Relaxed structures: Mg3Zn5S8

Biaxial strain was applied to Mg3Zn5S8 in the (100) plane. Positive strain is tensile. Indices refer to the conventional cell of the ordered crystal (Pm). On the hexagonal axes of the simpler crystal in which Mg and Zn aren't told apart, (100) is of the type {10-10}. The atoms and the rest of the lattice relaxed, so that the only stress is the imposed one.

Mg3Zn5S8 (Pm), relaxed in r2SCAN (VASP):
{"group": "Pm", "cell": {"a": 6.727, "b": 3.876, "c": 12.676, "beta": 90.0}, "sites": [["Mg", "1a", 0.0001, 0, 0.9999], ["Mg", "1a", 0.9997, 0, 0.4989], ["Mg", "1b", 0.5005, 0.5, 0.9991], ["S", "1a", 0.0003, 0, 0.6909], ["S", "1a", 0.001, 0, 0.1938], ["S", "1a", 0.3419, 0, 0.4382], ["S", "1a", 0.667, 0, 0.9311], ["S", "1b", 0.1675, 0.5, 0.9325], ["S", "1b", 0.4994, 0.5, 0.6858], ["S", "1b", 0.4995, 0.5, 0.1921], ["S", "1b", 0.8235, 0.5, 0.4361], ["Zn", "1a", 0.3357, 0, 0.2535], ["Zn", "1a", 0.6659, 0, 0.7468], ["Zn", "1b", 0.1676, 0.5, 0.7486], ["Zn", "1b", 0.4995, 0.5, 0.5005], ["Zn", "1b", 0.831, 0.5, 0.2524]]}

Mg3Zn5S8 (Pm), -2% biaxial strain in the (100) plane, relaxed in r2SCAN (VASP):
{"group": "Pm", "cell": {"a": 6.851, "b": 3.799, "c": 12.425, "beta": 90.01}, "sites": [["Mg", "1a", 0.005, 0, 0.0007], ["Mg", "1a", 0.9962, 0, 0.503], ["Mg", "1b", 0.5051, 0.5, 0.002], ["S", "1a", 0.002, 0, 0.8051], ["S", "1a", 0.3336, 0, 0.5608], ["S", "1a", 0.6777, 0, 0.0675], ["S", "1a", 0.9985, 0, 0.3089], ["S", "1b", 0.1777, 0.5, 0.0664], ["S", "1b", 0.4976, 0.5, 0.3129], ["S", "1b", 0.5004, 0.5, 0.8075], ["S", "1b", 0.8136, 0.5, 0.5628], ["Zn", "1a", 0.3325, 0, 0.7475], ["Zn", "1a", 0.6686, 0, 0.2538], ["Zn", "1b", 0.1694, 0.5, 0.2525], ["Zn", "1b", 0.4952, 0.5, 0.4999], ["Zn", "1b", 0.8271, 0.5, 0.7485]]}

Mg3Zn5S8 (Pm), -2% biaxial strain in the (100) plane, relaxed in LDA (VASP):
{"group": "Pm", "cell": {"a": 6.764, "b": 3.745, "c": 12.277, "beta": 90.02}, "sites": [["Mg", "1a", 0.004, 0, 0.0003], ["Mg", "1a", 0.9969, 0, 0.4966], ["Mg", "1b", 0.5044, 0.5, 0.9982], ["S", "1a", 0.0018, 0, 0.1965], ["S", "1a", 0.3355, 0, 0.4392], ["S", "1a", 0.6776, 0, 0.9309], ["S", "1a", 0.9993, 0, 0.6913], ["S", "1b", 0.177, 0.5, 0.9325], ["S", "1b", 0.4981, 0.5, 0.6871], ["S", "1b", 0.4997, 0.5, 0.1933], ["S", "1b", 0.8113, 0.5, 0.4368], ["Zn", "1a", 0.3323, 0, 0.2529], ["Zn", "1a", 0.6699, 0, 0.745], ["Zn", "1b", 0.1707, 0.5, 0.747], ["Zn", "1b", 0.4952, 0.5, 0.5008], ["Zn", "1b", 0.8262, 0.5, 0.2516]]}

Mg3Zn5S8 (Pm), -1% biaxial strain in the (100) plane, relaxed in r2SCAN (VASP):
{"group": "Pm", "cell": {"a": 6.789, "b": 3.838, "c": 12.551, "beta": 90.02}, "sites": [["Mg", "1a", 0.0017, 0, 0.9995], ["Mg", "1a", 0.9985, 0, 0.4979], ["Mg", "1b", 0.5018, 0.5, 0.9986], ["S", "1a", 0.0011, 0, 0.1942], ["S", "1a", 0.3383, 0, 0.4388], ["S", "1a", 0.6715, 0, 0.9318], ["S", "1a", 0.9999, 0, 0.6909], ["S", "1b", 0.1717, 0.5, 0.9329], ["S", "1b", 0.4991, 0.5, 0.6866], ["S", "1b", 0.4995, 0.5, 0.1923], ["S", "1b", 0.819, 0.5, 0.4365], ["Zn", "1a", 0.3334, 0, 0.253], ["Zn", "1a", 0.6682, 0, 0.7465], ["Zn", "1b", 0.1692, 0.5, 0.7478], ["Zn", "1b", 0.4983, 0.5, 0.5006], ["Zn", "1b", 0.8291, 0.5, 0.2518]]}

Mg3Zn5S8 (Pm), -1% biaxial strain in the (100) plane, relaxed in LDA (VASP):
{"group": "Pm", "cell": {"a": 6.695, "b": 3.783, "c": 12.402, "beta": 90.0}, "sites": [["Mg", "1a", 0.0011, 0, 0.498], ["Mg", "1a", 0.9984, 0, 0.0004], ["Mg", "1b", 0.4979, 0.5, 0.9991], ["S", "1a", 0.0005, 0, 0.6914], ["S", "1a", 0.3282, 0, 0.9302], ["S", "1a", 0.66, 0, 0.4387], ["S", "1a", 0.9982, 0, 0.1957], ["S", "1b", 0.1831, 0.5, 0.4361], ["S", "1b", 0.5002, 0.5, 0.1934], ["S", "1b", 0.5015, 0.5, 0.6861], ["S", "1b", 0.828, 0.5, 0.9318], ["Zn", "1a", 0.3326, 0, 0.7454], ["Zn", "1a", 0.6659, 0, 0.2535], ["Zn", "1b", 0.1709, 0.5, 0.2521], ["Zn", "1b", 0.5024, 0.5, 0.5007], ["Zn", "1b", 0.831, 0.5, 0.7474]]}

Mg3Zn5S8 (Pm), +1% biaxial strain in the (100) plane, relaxed in r2SCAN (VASP):
{"group": "Pm", "cell": {"a": 6.667, "b": 3.915, "c": 12.805, "beta": 90.05}, "sites": [["Mg", "1a", 0.0009, 0, 0.5003], ["Mg", "1a", 0.9974, 0, 0.9999], ["Mg", "1b", 0.4986, 0.5, 0.0004], ["S", "1a", 0.0006, 0, 0.3092], ["S", "1a", 0.0017, 0, 0.8068], ["S", "1a", 0.3459, 0, 0.562], ["S", "1a", 0.6617, 0, 0.0697], ["S", "1b", 0.1625, 0.5, 0.0676], ["S", "1b", 0.4991, 0.5, 0.3148], ["S", "1b", 0.4999, 0.5, 0.808], ["S", "1b", 0.8285, 0.5, 0.5648], ["Zn", "1a", 0.3381, 0, 0.7455], ["Zn", "1a", 0.6637, 0, 0.2534], ["Zn", "1b", 0.1651, 0.5, 0.2503], ["Zn", "1b", 0.5017, 0.5, 0.4995], ["Zn", "1b", 0.8344, 0.5, 0.7477]]}

Mg3Zn5S8 (Pm), +1% biaxial strain in the (100) plane, relaxed in LDA (VASP):
{"group": "Pm", "cell": {"a": 6.57, "b": 3.859, "c": 12.653, "beta": 90.01}, "sites": [["Mg", "1a", 0.0014, 0, 0.4999], ["Mg", "1a", 0.9982, 0, 0.9993], ["Mg", "1b", 0.499, 0.5, 0.9997], ["S", "1a", 0.0002, 0, 0.8055], ["S", "1a", 0.0016, 0, 0.3085], ["S", "1a", 0.3477, 0, 0.5623], ["S", "1a", 0.662, 0, 0.0711], ["S", "1b", 0.163, 0.5, 0.0693], ["S", "1b", 0.4981, 0.5, 0.8069], ["S", "1b", 0.5005, 0.5, 0.3154], ["S", "1b", 0.8267, 0.5, 0.5652], ["Zn", "1a", 0.3366, 0, 0.7452], ["Zn", "1a", 0.6644, 0, 0.2538], ["Zn", "1b", 0.167, 0.5, 0.2514], ["Zn", "1b", 0.5012, 0.5, 0.4992], ["Zn", "1b", 0.8324, 0.5, 0.7471]]}

Mg3Zn5S8 (Pm), +2% biaxial strain in the (100) plane, relaxed in r2SCAN (VASP):
{"group": "Pm", "cell": {"a": 6.61, "b": 3.954, "c": 12.932, "beta": 90.02}, "sites": [["Mg", "1a", 0.003, 0, 0.4994], ["Mg", "1a", 0.996, 0, 0.9998], ["Mg", "1b", 0.4968, 0.5, 0], ["S", "1a", 0.0002, 0, 0.8072], ["S", "1a", 0.0014, 0, 0.3092], ["S", "1a", 0.3502, 0, 0.5625], ["S", "1a", 0.6571, 0, 0.07], ["S", "1b", 0.1581, 0.5, 0.0684], ["S", "1b", 0.4985, 0.5, 0.8082], ["S", "1b", 0.5003, 0.5, 0.3154], ["S", "1b", 0.8337, 0.5, 0.5652], ["Zn", "1a", 0.3386, 0, 0.7453], ["Zn", "1a", 0.6624, 0, 0.2526], ["Zn", "1b", 0.1644, 0.5, 0.2503], ["Zn", "1b", 0.5045, 0.5, 0.4996], ["Zn", "1b", 0.8351, 0.5, 0.7471]]}

Mg3Zn5S8 (Pm), +2% biaxial strain in the (100) plane, relaxed in LDA (VASP):
{"group": "Pm", "cell": {"a": 6.51, "b": 3.898, "c": 12.778, "beta": 90.03}, "sites": [["Mg", "1a", 0.0028, 0, 0.4991], ["Mg", "1a", 0.9964, 0, 0.9991], ["Mg", "1b", 0.4973, 0.5, 0.9993], ["S", "1a", 0.002, 0, 0.3085], ["S", "1a", 0.3517, 0, 0.5627], ["S", "1a", 0.6571, 0, 0.0717], ["S", "1a", 0, 0, 0.8059], ["S", "1b", 0.1584, 0.5, 0.0699], ["S", "1b", 0.4977, 0.5, 0.807], ["S", "1b", 0.5009, 0.5, 0.316], ["S", "1b", 0.8317, 0.5, 0.5658], ["Zn", "1a", 0.3387, 0, 0.7445], ["Zn", "1a", 0.6621, 0, 0.2534], ["Zn", "1b", 0.1653, 0.5, 0.2509], ["Zn", "1b", 0.5034, 0.5, 0.4992], ["Zn", "1b", 0.8345, 0.5, 0.7468]]}

Mg3Zn5S8 (Pm), +2% biaxial strain in the (100) plane, other dimensions held, relaxed in r2SCAN (VASP):
{"group": "Pm", "cell": {"a": 6.726, "b": 3.954, "c": 12.932, "beta": 90.0}, "sites": [["Mg", "1a", 0.001, 0, 0.5002], ["Mg", "1a", 0.9983, 0, 0.0002], ["Mg", "1b", 0.4991, 0.5, 0.0007], ["S", "1a", 0.0005, 0, 0.3091], ["S", "1a", 0.0009, 0, 0.8066], ["S", "1a", 0.3459, 0, 0.5622], ["S", "1a", 0.6623, 0, 0.0696], ["S", "1b", 0.1631, 0.5, 0.0678], ["S", "1b", 0.4992, 0.5, 0.315], ["S", "1b", 0.4995, 0.5, 0.808], ["S", "1b", 0.8285, 0.5, 0.5645], ["Zn", "1a", 0.3375, 0, 0.7456], ["Zn", "1a", 0.6637, 0, 0.2531], ["Zn", "1b", 0.1653, 0.5, 0.2505], ["Zn", "1b", 0.5019, 0.5, 0.4999], ["Zn", "1b", 0.8333, 0.5, 0.7471]]}

Mg3Zn5S8 (Pm), +2% biaxial strain in the (100) plane, other dimensions held, relaxed in LDA (VASP):
{"group": "Pm", "cell": {"a": 6.632, "b": 3.898, "c": 12.778, "beta": 90.01}, "sites": [["Mg", "1a", 0.0011, 0, 0.5], ["Mg", "1a", 0.9983, 0, 0.9997], ["Mg", "1b", 0.4991, 0.5, 0], ["S", "1a", 0.0003, 0, 0.8054], ["S", "1a", 0.0015, 0, 0.3084], ["S", "1a", 0.3476, 0, 0.5622], ["S", "1a", 0.662, 0, 0.0712], ["S", "1b", 0.1632, 0.5, 0.0693], ["S", "1b", 0.4984, 0.5, 0.8068], ["S", "1b", 0.5003, 0.5, 0.3155], ["S", "1b", 0.8265, 0.5, 0.5652], ["Zn", "1a", 0.3368, 0, 0.745], ["Zn", "1a", 0.6644, 0, 0.2537], ["Zn", "1b", 0.1669, 0.5, 0.2512], ["Zn", "1b", 0.5014, 0.5, 0.4995], ["Zn", "1b", 0.8325, 0.5, 0.747]]}
